Computed properties of Ti3Pd4Sb4 (I-42m)

Ti3Pd4Sb4 was modelled from Zr3Pd4Sb4 (I-42m) by replacing Zr by Ti.

The geometry is from HSE06 (VASP, 450 eV cutoff) under symmetry constraints. Single-point runs followed with SCAN (VASP). Values from r2SCAN (VASP) and the machine-learned potential PET-MAD-S 1.6 follow a separate relaxation.

Computing times, on virtual CPUs of a shared Intel Xeon server
Method | k-points | One run
HSE06 (VASP) | 3×3×3 | not given
r2SCAN (VASP) | 6×6×6 | not given
SCAN (VASP) | 6×6×6 | not given
TASK (VASP) | 6×6×6 | not given
M06-SX (VASP) | 3×3×3 | not given
PET-MAD-S 1.6 | n/a | under 1 s on 1 CPU
PBEsol+DMFT (w2dynamics) | 6×6×6 | 21 min on 8 CPUs
One run is the wall time to compute the 11-atom cell from scratch, at fixed geometry with those k-points, plus any analysis of its bands, orbitals and charges, which differs between methods. Semilocal runs correct the energies, forces and stresses of HSE06 (VASP) for a coarse k-mesh, and a single run's time leaves them out. DMFT's k-points and times are for primitive cells, which can have fewer atoms, and one run covers its bands and all the iterations of its loop.

Spin-orbit coupling is left out of the properties listed below, though the crystal holds Sb. The HSE06 k-mesh is coarse, which can put its gap about 0.05 eV off.

data_Ti3Pd4Sb4
_symmetry_space_group_name_H-M 'I-42m'
_symmetry_Int_Tables_number 121
_cell_length_a 6.148
_cell_length_b 6.148
_cell_length_c 12.114
_cell_angle_alpha 90
_cell_angle_beta 90
_cell_angle_gamma 90
loop_
_atom_site_label
_atom_site_fract_x
_atom_site_fract_y
_atom_site_fract_z
Ti1 0 0 0
Ti2 0 0.5 0.25
Pd1 0.2634 0.2634 0.3709
Sb1 0 0.5 0
Sb2 0 0 0.2632

At 0 K, PET-MAD-S 1.6 finds no imaginary vibration at the zone centre.

Property | Method and value
Band gap (eV) | HSE06 gives 0.99, r2SCAN gives 0.76, SCAN gives 0.84
Formation energy (eV/atom) | HSE06 gives −0.756, r2SCAN gives −0.669, PET-MAD-S 1.6 gives −0.618
Volume per atom (Å³) | HSE06 gives 20.81, r2SCAN gives 21.15, PET-MAD-S 1.6 gives 21.29
Bulk modulus (GPa) | PET-MAD-S 1.6 gives 104
Harmonic-mean electron mass (m_e) | r2SCAN gives 1.251

In HSE06 the gap is indirect. PBEsol in the program VASP disagrees on the harmonic-mean electron mass, giving 0.813 m_e. Dynamical mean-field theory (PBEsol+DMFT in w2dynamics; U = 5.1 eV and J = 0.7 eV on Pd d; U = 3.7 eV and J = 0.57 eV on Ti d; a static U of 2 eV on Sb p) describes the paramagnet at 600 K. Such results depend on U and J, and a gap is typically 0.6 eV off. The paramagnet is an insulator, whose states are 63% Ti and Pd d just below the gap and 90% just above. It has a gap of about 0.5 eV and no large unscreened d moment.